Computed properties of Ir4GeSi3 (Pmc21)

This crystal was derived from Ni4GeSi3 (Pmc21; itself made from NiSi by substitution) by replacing Ni by Ir.

How was it computed?
The geometry is from PBEsol (VASP, 500 eV cutoff) under symmetry constraints. Values from the machine-learned potential SevenNet-0 follow a separate relaxation.

Computing times, on virtual CPUs of a shared server
Method | k-points | One run
PBEsol (VASP) | 9×3×6 | 2.1 min on 6 CPUs
SevenNet-0 | n/a | under 1 s on 1 CPU
One run is the wall time to compute the 16-atom cell from scratch, at fixed geometry with those k-points, plus any analysis of its bands, orbitals and charges, which differs between methods.

The density of states is a broadened average over interpolated bands, and can be 20% or more from the value at the Fermi level itself. The orbitals' densities at the program's own Fermi level add up to more than the PBEsol density of states. Two such values in three are over 10% too low, and some by half.

Where are the atoms?
data_Ir4GeSi3
_symmetry_space_group_name_H-M 'Pmc21'
_symmetry_Int_Tables_number 26
_cell_length_a 3.286
_cell_length_b 12.588
_cell_length_c 5.558
_cell_angle_alpha 90
_cell_angle_beta 90
_cell_angle_gamma 90
loop_
_atom_site_label
_atom_site_fract_x
_atom_site_fract_y
_atom_site_fract_z
Si1 0.5 0.0936 0.8122
Si2 0 0.6556 0.1827
Si3 0.5 0.4083 0.3177
Ir1 0.5 0.2306 0.5006
Ir2 0 0.0223 0.5056
Ir3 0.5 0.7215 0.4922
Ir4 0 0.4782 0.0042
Ge1 0 0.1592 0.1849

What does the calculation predict?
Property | Method and value
Formation energy (eV/atom) | PBEsol gives −0.622, SevenNet-0 gives −0.624
Volume per atom (Å³) | PBEsol gives 14.37, SevenNet-0 gives 14.93
Bulk modulus (GPa) | SevenNet-0 gives 131
Density of states within 0.4 eV of E_F (states/eV per atom) | PBEsol gives 0.40

It has no band gap in PBEsol, and the states at the Fermi level are mainly Ir d.

What is known of its stability?
At 0 K, SevenNet-0 finds a vibration that is very soft or unstable.